Relaxed structures: UAuSb2

Biaxial strain was applied to UAuSb2 in the (001) plane. Positive strain is tensile. Indices refer to the conventional cell of the ordered crystal (P4/nmm). The atoms and the rest of the lattice relaxed, so that the only stress is the imposed one.

UAuSb2 (P4/nmm), +1% biaxial strain in the (001) plane, spin-polarized, relaxed in PBEsol:
{"group": "P4/nmm", "origin": 2, "cell": {"a": 4.39, "c": 9.55}, "sites": [["Au", "2b", 0.25, 0.75, 0.5], ["Sb", "2a", 0.25, 0.75, 0], ["Sb", "2c", 0.25, 0.25, 0.3017], ["U", "2c", 0.25, 0.25, 0.7496]]}

UAuSb2 (P4/nmm), +2% biaxial strain in the (001) plane, spin-polarized, relaxed in PBEsol:
{"group": "P4/nmm", "origin": 2, "cell": {"a": 4.433, "c": 9.457}, "sites": [["Au", "2b", 0.25, 0.75, 0.5], ["Sb", "2a", 0.25, 0.75, 0], ["Sb", "2c", 0.25, 0.25, 0.3023], ["U", "2c", 0.25, 0.25, 0.7479]]}

UAuSb2 (P4/nmm), +3% biaxial strain in the (001) plane, spin-polarized, relaxed in PBEsol:
{"group": "P4/nmm", "origin": 2, "cell": {"a": 4.477, "c": 9.364}, "sites": [["Au", "2b", 0.25, 0.75, 0.5], ["Sb", "2a", 0.25, 0.75, 0], ["Sb", "2c", 0.25, 0.25, 0.303], ["U", "2c", 0.25, 0.25, 0.7463]]}

UAuSb2 (P4/nmm), +3% biaxial strain in the (001) plane, other dimensions held, spin-polarized, relaxed in PBEsol:
{"group": "P4/nmm", "origin": 2, "cell": {"a": 4.477, "c": 9.644}, "sites": [["Au", "2b", 0.25, 0.75, 0.5], ["Sb", "2a", 0.25, 0.75, 0], ["Sb", "2c", 0.25, 0.25, 0.3059], ["U", "2c", 0.25, 0.25, 0.748]]}
